Magnetic moments of CsLaV2O7 (P4/mmm)

The starting structure is that of CsLaNb2O7 (P4/mmm), with Nb replaced by V.

VASP relaxed the atoms and the lattice in PBE+U, with PBE PAW potentials (O, V_pv, Cs_sv, La), a 520 eV cutoff, Gaussian smearing of 0.05 eV, U = 3.25 eV on V d and 6×6×2 k-points along the computed cell's own vectors. r2SCAN was run once at that geometry, with no U, from the same starting spins. The spins are collinear and spin–orbit coupling is left out, so no moment has an orbital part. An atom's moment is the part within a sphere round it, so the atoms' moments needn't add up to the cell's.

Computing times, on virtual CPUs of a shared Intel Xeon server
Method | k-points | Work | Runs | Total CPU time
PBE+U (VASP) | 6×6×2 | 1 cell of 11 atoms, relaxed | 6 | 1.7 h
r2SCAN (VASP) | 6×6×2 | 1 cell of 11 atoms, fixed geometry | 1 | 14 min
A total includes any relaxation, mostly from another method's geometry, and further runs for band edges, spin states, other properties or references, whose cells and meshes can differ.

The PBE+U formation energy is against the pure elements, each relaxed by the same method but with no U on V. It includes the fitted corrections of Wang et al. (2021) that the Materials Project uses: −0.687 eV for each O and −1.700 eV for each V. In a test on known compounds, such values lay typically 0.05 eV per atom from measured enthalpies, and over 0.18 in one case of ten. It doesn't show whether the crystal is stable against other compounds.

The crystal is tetragonal, P4/mmm (No. 123), with a = 3.772 Å, c = 11.074 Å. These and the sites are of the conventional cell, and the computed one has 11 atoms.

Element | Site | Position | Spin moment in PBE+U (μB) | Spin moment in r2SCAN (μB)
O | 2h | 1/2, 1/2, 0.3506 | 0.00 | 0.00
O | 4i | 0, 1/2, 0.1687 | 0.00 | 0.00
O | 1c | 1/2, 1/2, 0 | 0.00 | 0.00
V | 2h | 1/2, 1/2, 0.1994 | 0.00 | 0.00
Cs | 1b | 0, 0, 1/2 | 0.00 | 0.00
La | 1a | 0, 0, 0 | 0.00 | 0.00

Net spin moment of the 11-atom cell: PBE+U gives 0.00 μB, r2SCAN gives 0.01 μB
Formation energy: PBE+U gives −2.754 eV/atom
Volume: PBE+U gives 14.33 Å³ per atom

In PBE+U the state given has no atom with a moment of 0.1 μB or more, and a gap at the computed k-points. Its spins started with sizes of 3 μB on V. The crystal was first relaxed from a start with parallel spins, and two other patterns of signs were then tried at that geometry. Both ended with much the same moments as the first. An order that wasn't tried may lie lower. The relaxation kept the symmetry of the atoms and their starting spins. Any distortions of under 0.02 Å were then averaged out.